Relaxed structures: CoNi3GeSi3

Biaxial strain was applied to CoNi3GeSi3 in the (001) plane. Positive strain is tensile. Indices refer to the conventional cell of the ordered crystal (Pm). The atoms and the rest of the lattice relaxed, so that the only stress is the imposed one.

CoNi3GeSi3 (Pm), relaxed in LDA (VASP):
{"group": "Pm", "cell": {"a": 5.176, "b": 3.224, "c": 5.649, "beta": 90.21}, "sites": [["Co", "1b", 0.4903, 0.5, 0.6953], ["Ge", "1b", 0.8133, 0.5, 0.4212], ["Ni", "1a", 0.0121, 0, 0.1832], ["Ni", "1a", 0.4978, 0, 0.3064], ["Ni", "1b", 0.993, 0.5, 0.8137], ["Si", "1a", 0.1945, 0, 0.5879], ["Si", "1a", 0.6791, 0, 0.9196], ["Si", "1b", 0.3199, 0.5, 0.0728]]}

CoNi3GeSi3 (Pm), -2.4% biaxial strain in the (001) plane, relaxed in LDA (VASP):
{"group": "Pm", "cell": {"a": 5.052, "b": 3.147, "c": 5.79, "beta": 90.11}, "sites": [["Co", "1b", 0.4912, 0.5, 0.698], ["Ge", "1b", 0.8141, 0.5, 0.4262], ["Ni", "1a", 0.0103, 0, 0.1844], ["Ni", "1a", 0.4978, 0, 0.3037], ["Ni", "1b", 0.9932, 0.5, 0.812], ["Si", "1a", 0.1951, 0, 0.5833], ["Si", "1a", 0.6798, 0, 0.9231], ["Si", "1b", 0.3185, 0.5, 0.0693]]}

CoNi3GeSi3 (Pm), -1.2% biaxial strain in the (001) plane, relaxed in LDA (VASP):
{"group": "Pm", "cell": {"a": 5.114, "b": 3.186, "c": 5.718, "beta": 90.16}, "sites": [["Co", "1b", 0.4907, 0.5, 0.6965], ["Ge", "1b", 0.8138, 0.5, 0.4237], ["Ni", "1a", 0.0112, 0, 0.1838], ["Ni", "1a", 0.4979, 0, 0.3051], ["Ni", "1b", 0.993, 0.5, 0.8129], ["Si", "1a", 0.1947, 0, 0.5856], ["Si", "1a", 0.6794, 0, 0.9214], ["Si", "1b", 0.3193, 0.5, 0.071]]}

CoNi3GeSi3 (Pm), +1.2% biaxial strain in the (001) plane, relaxed in LDA (VASP):
{"group": "Pm", "cell": {"a": 5.238, "b": 3.263, "c": 5.582, "beta": 90.25}, "sites": [["Co", "1b", 0.4901, 0.5, 0.6942], ["Ge", "1b", 0.8126, 0.5, 0.4186], ["Ni", "1a", 0.0128, 0, 0.1827], ["Ni", "1a", 0.4976, 0, 0.3075], ["Ni", "1b", 0.9932, 0.5, 0.8143], ["Si", "1a", 0.1945, 0, 0.5902], ["Si", "1a", 0.6789, 0, 0.9178], ["Si", "1b", 0.3203, 0.5, 0.0747]]}

CoNi3GeSi3 (Pm), +2.4% biaxial strain in the (001) plane, relaxed in LDA (VASP):
{"group": "Pm", "cell": {"a": 5.3, "b": 3.302, "c": 5.515, "beta": 90.3}, "sites": [["Co", "1b", 0.49, 0.5, 0.6934], ["Ge", "1b", 0.8117, 0.5, 0.4159], ["Ni", "1a", 0.0134, 0, 0.1821], ["Ni", "1a", 0.4973, 0, 0.3086], ["Ni", "1b", 0.9936, 0.5, 0.8146], ["Si", "1a", 0.1947, 0, 0.5926], ["Si", "1a", 0.6788, 0, 0.916], ["Si", "1b", 0.3206, 0.5, 0.0767]]}

CoNi3GeSi3 (Pm), +2.4% biaxial strain in the (001) plane, other dimensions held, relaxed in LDA (VASP):
{"group": "Pm", "cell": {"a": 5.3, "b": 3.302, "c": 5.649, "beta": 90.21}, "sites": [["Co", "1b", 0.4912, 0.5, 0.6958], ["Ge", "1b", 0.8109, 0.5, 0.419], ["Ni", "1a", 0.0113, 0, 0.1834], ["Ni", "1a", 0.496, 0, 0.3061], ["Ni", "1b", 0.9948, 0.5, 0.8129], ["Si", "1a", 0.1968, 0, 0.5904], ["Si", "1a", 0.68, 0, 0.918], ["Si", "1b", 0.3189, 0.5, 0.0742]]}
